Hf2Ta2V3C7 (R3m)

The starting structure is that of TaC (Fm-3m), with 3/7 of the Ta replaced by V and 2/7 of the Ta replaced by Hf in one ordered arrangement.

r2SCAN: meta-GGA DFT (our DFT code), gave the structure
PBEsol: plane-wave DFT (our DFT code), relaxed for itself
MACE-MPA-0: machine-learned potential, relaxed for itself
HSE06: hybrid DFT (our DFT code), relaxed for itself

Computing times, on virtual CPUs of a shared AMD EPYC server
Method | k-points | One run
r2SCAN (our DFT code) | 12×12×12 | 2.9 min on 4 CPUs
r2SCAN (VASP) | 12×12×12 | not given
PBEsol (our DFT code) | 12×12×12 | 2.4 min on 2 CPUs
r2SCAN-L (VASP) | 12×12×12 | not given
r2SCAN+SOC (our DFT code) | 12×12×12 | 3.2 min on 6 CPUs
HSE06 (our DFT code) | 11×11×11 | 3.1 min on 16 CPUs
MACE-MPA-0 | n/a | under 1 s on 1 CPU
PBEsol+DMFT (w2dynamics) | 12×12×12 | not given
One run is the wall time to compute the 14-atom cell from scratch, at fixed geometry with those k-points, plus any analysis of its bands, orbitals and charges, which differs between methods. DMFT's k-points and times are for primitive cells, which can have fewer atoms, and one run covers its bands and all the iterations of its loop.

The formation energy's elemental references include diamond-cubic C. HSE06 tends to make a metal's bands too wide and its moments too large, so a GGA is often nearer to measurement. The density of states is a broadened average over interpolated bands, and can be 20% or more from the value at the Fermi level itself.

Method | Formation energy (eV/atom) | Bulk modulus (GPa) | Density of states within 0.4 eV of E_F (states/eV per atom)
r2SCAN | −0.740 | n/a | 0.36
PBEsol | −0.662 | n/a | 0.37
MACE-MPA-0 | −0.628 | 306 | n/a
HSE06 | −0.698 | n/a | 0.27

At 0 K, PBEsol finds no imaginary vibration at the zone centre.

data_Hf2Ta2V3C7
_symmetry_space_group_name_H-M 'R3m'
_symmetry_Int_Tables_number 160
_cell_length_a 3.11
_cell_length_b 3.11
_cell_length_c 52.906
_cell_angle_alpha 90
_cell_angle_beta 90
_cell_angle_gamma 120
loop_
_atom_site_label
_atom_site_fract_x
_atom_site_fract_y
_atom_site_fract_z
C1 0 0 0.6429
C2 0 0 0.932
C3 0 0 0.2131
C4 0 0 0.4979
C5 0 0 0.7873
C6 0 0 0.0687
C7 0 0 0.3579
V1 0 0 0.2871
V2 0 0 0.143
V3 0 0 0.7133
Hf1 0 0 0.5733
Hf2 0 0 0.428
Ta1 0 0 0.0004
Ta2 0 0 0.8552